Relaxed structures: V5Au

In V5Au, every Au atom was replaced by Cu, Zn, Pd or Ag. Each began in the structure of V5Au, and the atoms and the lattice relaxed within its symmetry.

V5Au (Cmmm), relaxed in optB88-vdW (VASP):
{"group": "Cmmm", "cell": {"a": 4.435, "b": 12.306, "c": 3.078}, "sites": [["Au", "2c", 0, 0.5, 0.5], ["V", "2a", 0, 0, 0], ["V", "4i", 0, 0.3177, 0], ["V", "4j", 0, 0.1641, 0.5]]}

V5Au (Cmmm), relaxed in SOGGA11 (VASP):
{"group": "Cmmm", "cell": {"a": 4.425, "b": 12.535, "c": 3.161}, "sites": [["Au", "2c", 0, 0.5, 0.5], ["V", "2a", 0, 0, 0], ["V", "4i", 0, 0.3228, 0], ["V", "4j", 0, 0.1636, 0.5]]}

V5Au (Cmmm), relaxed in vdW-DF (SIESTA):
{"group": "Cmmm", "cell": {"a": 4.503, "b": 12.531, "c": 3.121}, "sites": [["Au", "2c", 0, 0.5, 0.5], ["V", "2a", 0, 0, 0], ["V", "4i", 0, 0.3175, 0], ["V", "4j", 0, 0.1646, 0.5]]}

V5Cu (Cmmm), relaxed in SOGGA11 (VASP):
{"group": "Cmmm", "cell": {"a": 4.36, "b": 12.449, "c": 3.106}, "sites": [["Cu", "2c", 0, 0.5, 0.5], ["V", "2a", 0, 0, 0], ["V", "4i", 0, 0.3272, 0], ["V", "4j", 0, 0.1635, 0.5]]}

V5Cu (Cmmm), relaxed in r2SCAN+SOC (our DFT code):
{"group": "Cmmm", "cell": {"a": 4.28, "b": 12.024, "c": 3.022}, "sites": [["Cu", "2c", 0, 0.5, 0.5], ["V", "2a", 0, 0, 0], ["V", "4i", 0, 0.3263, 0], ["V", "4j", 0, 0.1632, 0.5]]}

V5Cu (Cmmm), relaxed in vdW-DF (SIESTA):
{"group": "Cmmm", "cell": {"a": 4.356, "b": 12.324, "c": 3.074}, "sites": [["Cu", "2c", 0, 0.5, 0.5], ["V", "2a", 0, 0, 0], ["V", "4i", 0, 0.3256, 0], ["V", "4j", 0, 0.1637, 0.5]]}

V5Zn (Cmmm), relaxed in SOGGA11 (VASP):
{"group": "Cmmm", "cell": {"a": 4.393, "b": 12.54, "c": 3.135}, "sites": [["V", "2a", 0, 0, 0], ["V", "4i", 0, 0.3237, 0], ["V", "4j", 0, 0.1633, 0.5], ["Zn", "2c", 0, 0.5, 0.5]]}

V5Zn (Cmmm), relaxed in r2SCAN+SOC (our DFT code):
{"group": "Cmmm", "cell": {"a": 4.323, "b": 12.124, "c": 3.048}, "sites": [["V", "2a", 0, 0, 0], ["V", "4i", 0, 0.3224, 0], ["V", "4j", 0, 0.1631, 0.5], ["Zn", "2c", 0, 0.5, 0.5]]}

V5Zn (Cmmm), relaxed in HSE06 (our DFT code):
{"group": "Cmmm", "cell": {"a": 4.385, "b": 11.961, "c": 3.031}, "sites": [["V", "2a", 0, 0, 0], ["V", "4i", 0, 0.3188, 0], ["V", "4j", 0, 0.1643, 0.5], ["Zn", "2c", 0, 0.5, 0.5]]}

V5Zn (Cmmm), relaxed in vdW-DF (SIESTA):
{"group": "Cmmm", "cell": {"a": 4.382, "b": 12.399, "c": 3.108}, "sites": [["V", "2a", 0, 0, 0], ["V", "4i", 0, 0.3218, 0], ["V", "4j", 0, 0.1629, 0.5], ["Zn", "2c", 0, 0.5, 0.5]]}

V5Pd (Cmmm), relaxed in SOGGA11 (VASP):
{"group": "Cmmm", "cell": {"a": 4.419, "b": 12.59, "c": 3.084}, "sites": [["Pd", "2c", 0, 0.5, 0.5], ["V", "2a", 0, 0, 0], ["V", "4i", 0, 0.326, 0], ["V", "4j", 0, 0.1645, 0.5]]}

V5Pd (Cmmm), relaxed in r2SCAN+SOC (our DFT code):
{"group": "Cmmm", "cell": {"a": 4.373, "b": 12.273, "c": 3.002}, "sites": [["Pd", "2c", 0, 0.5, 0.5], ["V", "2a", 0, 0, 0], ["V", "4i", 0, 0.3234, 0], ["V", "4j", 0, 0.1645, 0.5]]}

V5Pd (Cmmm), relaxed in vdW-DF (SIESTA):
{"group": "Cmmm", "cell": {"a": 4.447, "b": 12.522, "c": 3.063}, "sites": [["Pd", "2c", 0, 0.5, 0.5], ["V", "2a", 0, 0, 0], ["V", "4i", 0, 0.3229, 0], ["V", "4j", 0, 0.165, 0.5]]}

V5Ag (Cmmm), relaxed in optB88-vdW (VASP):
{"group": "Cmmm", "cell": {"a": 4.484, "b": 12.321, "c": 3.043}, "sites": [["Ag", "2c", 0, 0.5, 0.5], ["V", "2a", 0, 0, 0], ["V", "4i", 0, 0.3159, 0], ["V", "4j", 0, 0.1642, 0.5]]}

V5Ag (Cmmm), relaxed in SOGGA11 (VASP):
{"group": "Cmmm", "cell": {"a": 4.52, "b": 12.625, "c": 3.117}, "sites": [["Ag", "2c", 0, 0.5, 0.5], ["V", "2a", 0, 0, 0], ["V", "4i", 0, 0.3191, 0], ["V", "4j", 0, 0.1642, 0.5]]}

V5Ag (Cmmm), relaxed in r2SCAN+SOC (our DFT code):
{"group": "Cmmm", "cell": {"a": 4.466, "b": 12.271, "c": 3.035}, "sites": [["Ag", "2c", 0, 0.5, 0.5], ["V", "2a", 0, 0, 0], ["V", "4i", 0, 0.3169, 0], ["V", "4j", 0, 0.1644, 0.5]]}

V5Ag (Cmmm), relaxed in HSE06 (our DFT code):
{"group": "Cmmm", "cell": {"a": 4.513, "b": 12.132, "c": 3.013}, "sites": [["Ag", "2c", 0, 0.5, 0.5], ["V", "2a", 0, 0, 0], ["V", "4i", 0, 0.314, 0], ["V", "4j", 0, 0.1648, 0.5]]}

V5Ag (Cmmm), relaxed in vdW-DF (SIESTA):
{"group": "Cmmm", "cell": {"a": 4.55, "b": 12.558, "c": 3.095}, "sites": [["Ag", "2c", 0, 0.5, 0.5], ["V", "2a", 0, 0, 0], ["V", "4i", 0, 0.3158, 0], ["V", "4j", 0, 0.1648, 0.5]]}

V5Zn (Cmmm), held on the lattice of V5Au, relaxed in r2SCAN (our DFT code):
{"group": "Cmmm", "cell": {"a": 4.411, "b": 12.262, "c": 3.067}, "sites": [["V", "2a", 0, 0, 0], ["V", "4i", 0, 0.3213, 0], ["V", "4j", 0, 0.1639, 0.5], ["Zn", "2c", 0, 0.5, 0.5]]}

V5Zn (Cmmm), held on the lattice of V5Au, relaxed in PBEsol (our DFT code):
{"group": "Cmmm", "cell": {"a": 4.364, "b": 12.206, "c": 3.05}, "sites": [["V", "2a", 0, 0, 0], ["V", "4i", 0, 0.3217, 0], ["V", "4j", 0, 0.1636, 0.5], ["Zn", "2c", 0, 0.5, 0.5]]}

V5Zn (Cmmm), held on the lattice of V5Au, relaxed in SOGGA11 (VASP):
{"group": "Cmmm", "cell": {"a": 4.424, "b": 12.535, "c": 3.162}, "sites": [["V", "2a", 0, 0, 0], ["V", "4i", 0, 0.3233, 0], ["V", "4j", 0, 0.1634, 0.5], ["Zn", "2c", 0, 0.5, 0.5]]}

V5Zn (Cmmm), held on the lattice of V5Au, relaxed in r2SCAN+SOC (our DFT code):
{"group": "Cmmm", "cell": {"a": 4.401, "b": 12.256, "c": 3.068}, "sites": [["V", "2a", 0, 0, 0], ["V", "4i", 0, 0.3213, 0], ["V", "4j", 0, 0.1638, 0.5], ["Zn", "2c", 0, 0.5, 0.5]]}

V5Zn (Cmmm), held on the lattice of V5Au, relaxed in HSE06 (our DFT code):
{"group": "Cmmm", "cell": {"a": 4.449, "b": 12.146, "c": 3.034}, "sites": [["V", "2a", 0, 0, 0], ["V", "4i", 0, 0.3176, 0], ["V", "4j", 0, 0.165, 0.5], ["Zn", "2c", 0, 0.5, 0.5]]}

V5Zn (Cmmm), held on the lattice of V5Au, relaxed in vdW-DF (SIESTA):
{"group": "Cmmm", "cell": {"a": 4.503, "b": 12.532, "c": 3.121}, "sites": [["V", "2a", 0, 0, 0], ["V", "4i", 0, 0.32, 0], ["V", "4j", 0, 0.1639, 0.5], ["Zn", "2c", 0, 0.5, 0.5]]}
